Relaxed structures: V2W3N5

In V2W3N5, one W atom in 9 (site 2 of 3) was replaced by Cr or Sb. All runs used one cell of 30 atoms, in which the atoms and the lattice relaxed.

V2W3N5 (Cm), relaxed in HSE06:
{"group": "Cm", "cell": {"a": 7.344, "b": 2.812, "c": 9.564, "beta": 108.19}, "sites": [["N", "2a", 0.0001, 0, 0.331], ["N", "2a", 0.0999, 0.5, 0.7353], ["N", "2a", 0.1998, 0, 0.1311], ["N", "2a", 0.3002, 0.5, 0.5369], ["N", "2a", 0.4001, 0, 0.9328], ["V", "2a", 0.3006, 0, 0.7024], ["V", "2a", 0.4003, 0.5, 0.0983], ["W", "2a", 0.0004, 0.5, 0.5041], ["W", "2a", 0.0988, 0, 0.8993], ["W", "2a", 0.1997, 0.5, 0.2954]]}

Cr substituting for W (site 2 of 3) in V2W3N5 (Cm), 1 in 9, spin-polarized, relaxed in r2SCAN:
30
Lattice="-3.676 4.2272 -0.0544 3.676 4.2272 0.0544 3.1161 0 -9.0877" pbc="T T T"
V 2.089 2.801 -8.199
V 2.089 5.653 -8.199
V 5.751 4.227 -8.141
N 4.18 2.821 -7.873
N 0.49 4.227 -7.922
N 4.18 5.634 -7.873
W -0.008 2.827 -6.431
W 3.625 4.227 -6.352
W -0.008 5.627 -6.431
N 2.109 2.796 -6.127
N 2.109 5.658 -6.127
N 5.76 4.227 -6.031
W 1.551 1.42 -4.511
W 1.551 7.034 -4.511
Cr 1.516 4.227 -4.393
N -0.048 2.805 -4.222
N 3.672 4.227 -4.208
N -0.048 5.65 -4.222
V 3.136 2.82 -2.686
V -0.524 4.227 -2.747
V 3.136 5.634 -2.686
N 1.558 1.412 -2.404
N 1.553 4.227 -2.375
N 1.558 7.043 -2.404
W -2.632 4.227 -0.959
W 1.043 2.819 -0.907
W 1.043 5.635 -0.907
N -0.523 1.407 -0.621
N -0.526 4.227 -0.628
N -0.523 7.048 -0.621

Cr substituting for W (site 2 of 3) in V2W3N5 (Cm), 1 in 9, spin-polarized, relaxed in PBEsol:
30
Lattice="-3.6546 4.2017 -0.0514 3.6546 4.2017 0.0514 3.1046 0 -9.0309" pbc="T T T"
V 2.078 2.788 -8.148
V 5.722 4.202 -8.094
V 2.078 5.616 -8.148
N 0.503 4.202 -7.869
N 4.159 2.802 -7.822
N 4.159 5.601 -7.822
W 0.001 2.812 -6.377
W 0.001 5.591 -6.377
W 3.609 4.202 -6.31
N 2.095 2.787 -6.069
N 2.095 5.617 -6.069
N 5.726 4.202 -5.991
W 1.546 1.415 -4.48
W 1.546 6.988 -4.48
Cr 1.523 4.202 -4.407
N -0.025 2.805 -4.194
N 3.624 4.202 -4.163
N -0.025 5.598 -4.194
V 3.113 2.814 -2.678
V -0.514 4.202 -2.734
V 3.113 5.59 -2.678
N 1.554 1.401 -2.392
N 1.547 4.202 -2.393
N 1.554 7.002 -2.392
W 1.037 2.804 -0.904
W -2.615 4.202 -0.949
W 1.037 5.6 -0.904
N -0.524 1.398 -0.619
N -0.524 4.202 -0.621
N -0.524 7.005 -0.619

Sb substituting for W (site 2 of 3) in V2W3N5 (Cm), 1 in 9, relaxed in r2SCAN:
30
Lattice="-3.5901 4.2363 0.2323 3.5901 4.2363 -0.2323 3.7728 0 -10.5066" pbc="T T T"
V 6.512 4.236 -9.768
V 2.911 2.82 -9.565
V 2.911 5.653 -9.565
N 4.988 2.828 -9.387
N 4.988 5.645 -9.387
N 1.405 4.236 -9.184
W 4.565 4.236 -7.798
N 3.098 2.799 -7.653
N 3.098 5.674 -7.653
W 0.987 2.823 -7.58
W 0.987 5.649 -7.58
N -0.475 4.236 -7.314
N 4.056 4.236 -5.783
Sb 1.972 4.236 -5.262
W 1.226 1.616 -4.768
W 1.226 6.857 -4.768
N -0.361 2.765 -4.149
N -0.361 5.708 -4.149
V 2.924 2.804 -2.947
V 2.924 5.668 -2.947
V -0.639 4.236 -2.783
N 1.371 1.427 -2.553
N 1.371 7.045 -2.553
N 1.391 4.236 -2.456
W 1.029 2.834 -0.996
W 1.029 5.638 -0.996
W -2.566 4.236 -0.797
N -0.48 1.413 -0.583
N -0.492 4.236 -0.608
N -0.48 7.06 -0.583
